Crystal record: Ga4N2PSb (R3m)

This crystal was derived from Al4N2PSb (R3m; itself made from AlSb by substitution) by replacing Al by Ga.

VASP relaxed the cell in r2SCAN+rVV10, with PBE PAW potentials (N, P, Ga_d, Sb), a 520 eV cutoff, Gaussian smearing of 0.1 eV. A copy was also relaxed with rev-vdW-DF2 (VASP).

Computing times, on virtual CPUs of a shared AMD EPYC server
Method | k-points | One run
r2SCAN+rVV10 (VASP) | 12×12×12 | 6.3 min on 16 CPUs
rev-vdW-DF2 (VASP) | 12×12×12 | 3.3 min on 8 CPUs
OFR2 (VASP) | 12×12×12 | 7.2 min on 8 CPUs
One run is the wall time to compute the 8-atom cell from scratch, at fixed geometry with those k-points, plus any analysis of its bands, orbitals and charges, which differs between methods.

The formation energy's elemental references include orthorhombic P. The density of states is a broadened average over interpolated bands, and can be 20% or more from the value at the Fermi level itself.

data_Ga4N2PSb
_symmetry_space_group_name_H-M 'R3m'
_symmetry_Int_Tables_number 160
_cell_length_a 3.283
_cell_length_b 3.283
_cell_length_c 44.16
_cell_angle_alpha 90
_cell_angle_beta 90
_cell_angle_gamma 120
loop_
_atom_site_label
_atom_site_fract_x
_atom_site_fract_y
_atom_site_fract_z
N1 0 0 0.6926
N2 0 0 0.4169
Ga1 0 0 0.0125
Ga2 0 0 0.7374
Ga3 0 0 0.4628
Ga4 0 0 0.264
P1 0 0 0.959
Sb1 0 0 0.2048

Property | r2SCAN+rVV10 | rev-vdW-DF2
Formation energy (eV/atom) | −0.202 | −0.159
Volume per atom (Å³) | 17.17 | 17.37
Density of states at E_F (states/eV per atom) | 0.17 | 0.19

It has no band gap in r2SCAN+rVV10.